Relaxed structures: HfTiN2

The amount of Ta in HfTiN2 was varied, by putting it in place of one Hf atom (site 2 of 2) in cells of 36 and 24 atoms. In each cell the atoms and the lattice relaxed.

Ta substituting for Hf (site 2 of 2) in HfTiN2 (P-3m1), 11.1% Ta, relaxed in r2SCAN (VASP):
{"group": "P-31m", "cell": {"a": 5.37, "c": 15.138}, "sites": [["Hf", "2c", "1/3", "2/3", 0], ["Hf", "6k", 0, 0.3313, 0.1754], ["N", "2e", 0, 0, 0.2606], ["N", "4h", "1/3", "2/3", 0.2608], ["N", "6k", 0, 0.3342, 0.421], ["N", "6k", 0, 0.3378, 0.9112], ["Ta", "1a", 0, 0, 0], ["Ti", "1b", 0, 0, 0.5], ["Ti", "2d", "1/3", "2/3", 0.5], ["Ti", "6k", 0, 0.3289, 0.657]]}

Ta substituting for Hf (site 2 of 2) in HfTiN2 (P-3m1), 11.1% Ta, relaxed in PBEsol (VASP):
{"group": "P-31m", "cell": {"a": 5.334, "c": 15.044}, "sites": [["Hf", "2c", "1/3", "2/3", 0], ["Hf", "6k", 0, 0.3324, 0.1759], ["N", "2e", 0, 0, 0.262], ["N", "4h", "1/3", "2/3", 0.2626], ["N", "6k", 0, 0.3339, 0.4213], ["N", "6k", 0, 0.3351, 0.9116], ["Ta", "1a", 0, 0, 0], ["Ti", "1b", 0, 0, 0.5], ["Ti", "2d", "1/3", "2/3", 0.5], ["Ti", "6k", 0, 0.3305, 0.6566]]}

Ta substituting for Hf (site 2 of 2) in HfTiN2 (P-3m1), 16.7% Ta, relaxed in r2SCAN (VASP):
{"group": "P-3m1", "cell": {"a": 3.096, "c": 30.274}, "sites": [["Hf", "1b", 0, 0, 0.5], ["Hf", "2d", "1/3", "2/3", 0.0866], ["Hf", "2d", "1/3", "2/3", 0.5884], ["N", "2c", 0, 0, 0.1292], ["N", "2c", 0, 0, 0.3687], ["N", "2d", "1/3", "2/3", 0.2097], ["N", "2d", "1/3", "2/3", 0.4556], ["N", "2d", "1/3", "2/3", 0.7113], ["N", "2d", "1/3", "2/3", 0.9563], ["Ta", "1a", 0, 0, 0], ["Ti", "2c", 0, 0, 0.2491], ["Ti", "2d", "1/3", "2/3", 0.3281], ["Ti", "2d", "1/3", "2/3", 0.8293]]}

Ta substituting for Hf (site 2 of 2) in HfTiN2 (P-3m1), 16.7% Ta, relaxed in PBEsol (VASP):
{"group": "P-3m1", "cell": {"a": 3.076, "c": 30.087}, "sites": [["Hf", "1b", 0, 0, 0.5], ["Hf", "2d", "1/3", "2/3", 0.0869], ["Hf", "2d", "1/3", "2/3", 0.5887], ["N", "2c", 0, 0, 0.1299], ["N", "2c", 0, 0, 0.3679], ["N", "2d", "1/3", "2/3", 0.2097], ["N", "2d", "1/3", "2/3", 0.4555], ["N", "2d", "1/3", "2/3", 0.7116], ["N", "2d", "1/3", "2/3", 0.9568], ["Ta", "1a", 0, 0, 0], ["Ti", "2c", 0, 0, 0.249], ["Ti", "2d", "1/3", "2/3", 0.3277], ["Ti", "2d", "1/3", "2/3", 0.8293]]}
